Relaxed structures: Ba3Ta2CrO9

A uniaxial stress strained Ba3Ta2CrO9 along [0001]. Positive strain is tensile. Indices refer to the conventional cell of the ordered crystal (P-3m1). On the cubic axes of the simpler crystal in which Cr and Ta aren't told apart, [0001] is of the type <111>. The atoms and the rest of the lattice relaxed, so that the only stress is the imposed one.

Ba3Ta2CrO9 (P-3m1), spin-polarized, unstable to distortion according to a learned potential, relaxed in PBEsol:
{"group": "P-3m1", "cell": {"a": 5.681, "c": 6.97}, "sites": [["Ba", "1a", 0, 0, 0], ["Ba", "2d", "1/3", "2/3", 0.3381], ["Cr", "1b", 0, 0, 0.5], ["O", "3e", 0, 0.5, 0], ["O", "6i", 0.1663, 0.3325, 0.6667], ["Ta", "2d", "1/3", "2/3", 0.8233]]}

Ba3Ta2CrO9 (P-3m1), spin-polarized, unstable to distortion according to a learned potential, relaxed in r2SCAN+rVV10:
{"group": "P-3m1", "cell": {"a": 5.706, "c": 6.999}, "sites": [["Ba", "1a", 0, 0, 0], ["Ba", "2d", "1/3", "2/3", 0.3381], ["Cr", "1b", 0, 0, 0.5], ["O", "3e", 0, 0.5, 0], ["O", "6i", 0.167, 0.334, 0.6677], ["Ta", "2d", "1/3", "2/3", 0.8248]]}

Ba3Ta2CrO9 (P-3m1), -2% uniaxial strain along [0001], spin-polarized, relaxed in r2SCAN:
{"group": "P-3m1", "cell": {"a": 5.754, "c": 6.881}, "sites": [["Ba", "1a", 0, 0, 0], ["Ba", "2d", "1/3", "2/3", 0.3366], ["Cr", "1b", 0, 0, 0.5], ["O", "3e", 0, 0.5, 0], ["O", "6i", 0.1673, 0.3345, 0.6673], ["Ta", "2d", "1/3", "2/3", 0.8244]]}

Ba3Ta2CrO9 (P-3m1), -2% uniaxial strain along [0001], spin-polarized, relaxed in PBEsol:
{"group": "P-3m1", "cell": {"a": 5.711, "c": 6.831}, "sites": [["Ba", "1a", 0, 0, 0], ["Ba", "2d", "1/3", "2/3", 0.3362], ["Cr", "1b", 0, 0, 0.5], ["O", "3e", 0, 0.5, 0], ["O", "6i", 0.1663, 0.3325, 0.666], ["Ta", "2d", "1/3", "2/3", 0.8227]]}

Ba3Ta2CrO9 (P-3m1), -2% uniaxial strain along [0001], spin-polarized, relaxed in r2SCAN+rVV10:
{"group": "P-3m1", "cell": {"a": 5.736, "c": 6.859}, "sites": [["Ba", "1a", 0, 0, 0], ["Ba", "2d", "1/3", "2/3", 0.3365], ["Cr", "1b", 0, 0, 0.5], ["O", "3e", 0, 0.5, 0], ["O", "6i", 0.167, 0.3339, 0.6671], ["Ta", "2d", "1/3", "2/3", 0.8243]]}

Ba3Ta2CrO9 (P-3m1), -1% uniaxial strain along [0001], spin-polarized, relaxed in r2SCAN:
{"group": "P-3m1", "cell": {"a": 5.739, "c": 6.951}, "sites": [["Ba", "1a", 0, 0, 0], ["Ba", "2d", "1/3", "2/3", 0.3373], ["Cr", "1b", 0, 0, 0.5], ["O", "3e", 0, 0.5, 0], ["O", "6i", 0.1673, 0.3346, 0.6677], ["Ta", "2d", "1/3", "2/3", 0.8246]]}

Ba3Ta2CrO9 (P-3m1), -1% uniaxial strain along [0001], spin-polarized, relaxed in PBEsol:
{"group": "P-3m1", "cell": {"a": 5.696, "c": 6.901}, "sites": [["Ba", "1a", 0, 0, 0], ["Ba", "2d", "1/3", "2/3", 0.3371], ["Cr", "1b", 0, 0, 0.5], ["O", "3e", 0, 0.5, 0], ["O", "6i", 0.1663, 0.3325, 0.6663], ["Ta", "2d", "1/3", "2/3", 0.823]]}

Ba3Ta2CrO9 (P-3m1), -1% uniaxial strain along [0001], spin-polarized, relaxed in r2SCAN+rVV10:
{"group": "P-3m1", "cell": {"a": 5.721, "c": 6.929}, "sites": [["Ba", "1a", 0, 0, 0], ["Ba", "2d", "1/3", "2/3", 0.3373], ["Cr", "1b", 0, 0, 0.5], ["O", "3e", 0, 0.5, 0], ["O", "6i", 0.167, 0.334, 0.6674], ["Ta", "2d", "1/3", "2/3", 0.8245]]}

Ba3Ta2CrO9 (P-3m1), +1% uniaxial strain along [0001], spin-polarized, relaxed in r2SCAN:
{"group": "P-3m1", "cell": {"a": 5.71, "c": 7.092}, "sites": [["Ba", "1a", 0, 0, 0], ["Ba", "2d", "1/3", "2/3", 0.3388], ["Cr", "1b", 0, 0, 0.5], ["O", "3e", 0, 0.5, 0], ["O", "6i", 0.1673, 0.3346, 0.6685], ["Ta", "2d", "1/3", "2/3", 0.8251]]}

Ba3Ta2CrO9 (P-3m1), +1% uniaxial strain along [0001], spin-polarized, relaxed in PBEsol:
{"group": "P-3m1", "cell": {"a": 5.666, "c": 7.04}, "sites": [["Ba", "1a", 0, 0, 0], ["Ba", "2d", "1/3", "2/3", 0.3391], ["Cr", "1b", 0, 0, 0.5], ["O", "3e", 0, 0.5, 0], ["O", "6i", 0.1663, 0.3326, 0.6671], ["Ta", "2d", "1/3", "2/3", 0.8236]]}

Ba3Ta2CrO9 (P-3m1), +1% uniaxial strain along [0001], spin-polarized, relaxed in r2SCAN+rVV10:
{"group": "P-3m1", "cell": {"a": 5.692, "c": 7.069}, "sites": [["Ba", "1a", 0, 0, 0], ["Ba", "2d", "1/3", "2/3", 0.3389], ["Cr", "1b", 0, 0, 0.5], ["O", "3e", 0, 0.5, 0], ["O", "6i", 0.167, 0.334, 0.6681], ["Ta", "2d", "1/3", "2/3", 0.825]]}

Ba3Ta2CrO9 (P-3m1), +2% uniaxial strain along [0001], spin-polarized, relaxed in r2SCAN:
{"group": "P-3m1", "cell": {"a": 5.697, "c": 7.162}, "sites": [["Ba", "1a", 0, 0, 0], ["Ba", "2d", "1/3", "2/3", 0.3396], ["Cr", "1b", 0, 0, 0.5], ["O", "3e", 0, 0.5, 0], ["O", "6i", 0.1673, 0.3347, 0.6689], ["Ta", "2d", "1/3", "2/3", 0.8254]]}

Ba3Ta2CrO9 (P-3m1), +2% uniaxial strain along [0001], spin-polarized, relaxed in PBEsol:
{"group": "P-3m1", "cell": {"a": 5.652, "c": 7.11}, "sites": [["Ba", "1a", 0, 0, 0], ["Ba", "2d", "1/3", "2/3", 0.3401], ["Cr", "1b", 0, 0, 0.5], ["O", "3e", 0, 0.5, 0], ["O", "6i", 0.1663, 0.3326, 0.6676], ["Ta", "2d", "1/3", "2/3", 0.8239]]}

Ba3Ta2CrO9 (P-3m1), +2% uniaxial strain along [0001], spin-polarized, relaxed in r2SCAN+rVV10:
{"group": "P-3m1", "cell": {"a": 5.678, "c": 7.139}, "sites": [["Ba", "1a", 0, 0, 0], ["Ba", "2d", "1/3", "2/3", 0.3397], ["Cr", "1b", 0, 0, 0.5], ["O", "3e", 0, 0.5, 0], ["O", "6i", 0.167, 0.3341, 0.6685], ["Ta", "2d", "1/3", "2/3", 0.8253]]}

Ba3Ta2CrO9 (P-3m1), +2% uniaxial strain along [0001], other dimensions held, spin-polarized, relaxed in r2SCAN:
{"group": "P-3m1", "cell": {"a": 5.725, "c": 7.162}, "sites": [["Ba", "1a", 0, 0, 0], ["Ba", "2d", "1/3", "2/3", 0.3394], ["Cr", "1b", 0, 0, 0.5], ["O", "3e", 0, 0.5, 0], ["O", "6i", 0.1677, 0.3353, 0.669], ["Ta", "2d", "1/3", "2/3", 0.8254]]}

Ba3Ta2CrO9 (P-3m1), +2% uniaxial strain along [0001], other dimensions held, spin-polarized, relaxed in PBEsol:
{"group": "P-3m1", "cell": {"a": 5.681, "c": 7.11}, "sites": [["Ba", "1a", 0, 0, 0], ["Ba", "2d", "1/3", "2/3", 0.3397], ["Cr", "1b", 0, 0, 0.5], ["O", "3e", 0, 0.5, 0], ["O", "6i", 0.1666, 0.3333, 0.6678], ["Ta", "2d", "1/3", "2/3", 0.8239]]}

Ba3Ta2CrO9 (P-3m1), +2% uniaxial strain along [0001], other dimensions held, spin-polarized, relaxed in r2SCAN+rVV10:
{"group": "P-3m1", "cell": {"a": 5.706, "c": 7.139}, "sites": [["Ba", "1a", 0, 0, 0], ["Ba", "2d", "1/3", "2/3", 0.3394], ["Cr", "1b", 0, 0, 0.5], ["O", "3e", 0, 0.5, 0], ["O", "6i", 0.1673, 0.3347, 0.6687], ["Ta", "2d", "1/3", "2/3", 0.8253]]}
